Relaxed structures: RuNiGe4

Biaxial strain was applied to RuNiGe4 in the (11-20) plane. Positive strain is tensile. Indices refer to the conventional cell of the ordered crystal (R-3m). On the cubic axes of the simpler crystal in which Ni and Ru aren't told apart, (11-20) is of the type {110}. The atoms and the rest of the lattice relaxed, so that the only stress is the imposed one.

RuNiGe4 (R-3m), +1% biaxial strain in the (11-20) plane, relaxed in PBEsol (Quantum ESPRESSO):
{"group": "C2/m", "cell": {"a": 7.091, "b": 3.996, "c": 7.174, "beta": 109.24}, "sites": [["Ge", "4i", 0.1239, 0, 0.3627], ["Ge", "4i", 0.127, 0.5, 0.8771], ["Ni", "2a", 0, 0, 0], ["Ru", "2d", 0, 0.5, 0.5]]}

RuNiGe4 (R-3m), +1% biaxial strain in the (11-20) plane, relaxed in PBE (CP2K):
{"group": "C2/m", "cell": {"a": 7.237, "b": 4.079, "c": 7.3, "beta": 109.3}, "sites": [["Ge", "4i", 0.1242, 0, 0.3638], ["Ge", "4i", 0.1272, 0.5, 0.8776], ["Ni", "2a", 0, 0, 0], ["Ru", "2d", 0, 0.5, 0.5]]}

RuNiGe4 (R-3m), +2% biaxial strain in the (11-20) plane, relaxed in PBEsol (Quantum ESPRESSO):
{"group": "C2/m", "cell": {"a": 7.161, "b": 3.94, "c": 7.245, "beta": 109.24}, "sites": [["Ge", "4i", 0.1263, 0, 0.361], ["Ge", "4i", 0.1279, 0.5, 0.8755], ["Ni", "2a", 0, 0, 0], ["Ru", "2d", 0, 0.5, 0.5]]}

RuNiGe4 (R-3m), +2% biaxial strain in the (11-20) plane, relaxed in PBE (CP2K):
{"group": "C2/m", "cell": {"a": 7.308, "b": 4.022, "c": 7.372, "beta": 109.3}, "sites": [["Ge", "4i", 0.1266, 0, 0.3622], ["Ge", "4i", 0.1281, 0.5, 0.8761], ["Ni", "2a", 0, 0, 0], ["Ru", "2d", 0, 0.5, 0.5]]}

RuNiGe4 (R-3m), +3% biaxial strain in the (11-20) plane, relaxed in PBEsol (Quantum ESPRESSO):
{"group": "C2/m", "cell": {"a": 7.231, "b": 3.878, "c": 7.316, "beta": 109.24}, "sites": [["Ge", "4i", 0.1289, 0, 0.3594], ["Ge", "4i", 0.1289, 0.5, 0.8739], ["Ni", "2a", 0, 0, 0], ["Ru", "2d", 0, 0.5, 0.5]]}

RuNiGe4 (R-3m), +3% biaxial strain in the (11-20) plane, relaxed in PBE (CP2K):
{"group": "C2/m", "cell": {"a": 7.38, "b": 3.963, "c": 7.444, "beta": 109.3}, "sites": [["Ge", "4i", 0.1289, 0, 0.3606], ["Ge", "4i", 0.1289, 0.5, 0.8745], ["Ni", "2a", 0, 0, 0], ["Ru", "2d", 0, 0.5, 0.5]]}

RuNiGe4 (R-3m), +3% biaxial strain in the (11-20) plane, other dimensions held, relaxed in PBEsol (Quantum ESPRESSO):
{"group": "C2/m", "cell": {"a": 7.231, "b": 4.053, "c": 7.316, "beta": 109.24}, "sites": [["Ge", "4i", 0.1249, 0, 0.3643], ["Ge", "4i", 0.1265, 0.5, 0.8756], ["Ni", "2a", 0, 0, 0], ["Ru", "2d", 0, 0.5, 0.5]]}

RuNiGe4 (R-3m), +3% biaxial strain in the (11-20) plane, other dimensions held, relaxed in PBE (CP2K):
{"group": "C2/m", "cell": {"a": 7.38, "b": 4.137, "c": 7.444, "beta": 109.3}, "sites": [["Ge", "4i", 0.1253, 0, 0.3655], ["Ge", "4i", 0.1269, 0.5, 0.8761], ["Ni", "2a", 0, 0, 0], ["Ru", "2d", 0, 0.5, 0.5]]}
